Relaxed structures: Ir2GeSi2

Biaxial strain was applied to Ir2GeSi2 in the (001) plane. Positive strain is tensile. Indices refer to the conventional cell of the ordered crystal (I4/mmm). The atoms and the rest of the lattice relaxed, so that the only stress is the imposed one.

Ir2GeSi2 (I4/mmm), +0.75% biaxial strain in the (001) plane, relaxed in PBEsol (Quantum ESPRESSO):
{"group": "I4/mmm", "cell": {"a": 4.106, "c": 9.449}, "sites": [["Ge", "2a", 0, 0, 0], ["Ir", "4d", 0, 0.5, 0.25], ["Si", "4e", 0, 0, 0.3774]]}

Ir2GeSi2 (I4/mmm), +1.5% biaxial strain in the (001) plane, relaxed in PBEsol (Quantum ESPRESSO):
{"group": "I4/mmm", "cell": {"a": 4.137, "c": 9.385}, "sites": [["Ge", "2a", 0, 0, 0], ["Ir", "4d", 0, 0.5, 0.25], ["Si", "4e", 0, 0, 0.3767]]}

Ir2GeSi2 (I4/mmm), +2.25% biaxial strain in the (001) plane, relaxed in PBEsol (Quantum ESPRESSO):
{"group": "I4/mmm", "cell": {"a": 4.167, "c": 9.319}, "sites": [["Ge", "2a", 0, 0, 0], ["Ir", "4d", 0, 0.5, 0.25], ["Si", "4e", 0, 0, 0.3759]]}

Ir2GeSi2 (I4/mmm), +2.25% biaxial strain in the (001) plane, other dimensions held, relaxed in PBEsol (Quantum ESPRESSO):
{"group": "I4/mmm", "cell": {"a": 4.167, "c": 9.511}, "sites": [["Ge", "2a", 0, 0, 0], ["Ir", "4d", 0, 0.5, 0.25], ["Si", "4e", 0, 0, 0.376]]}
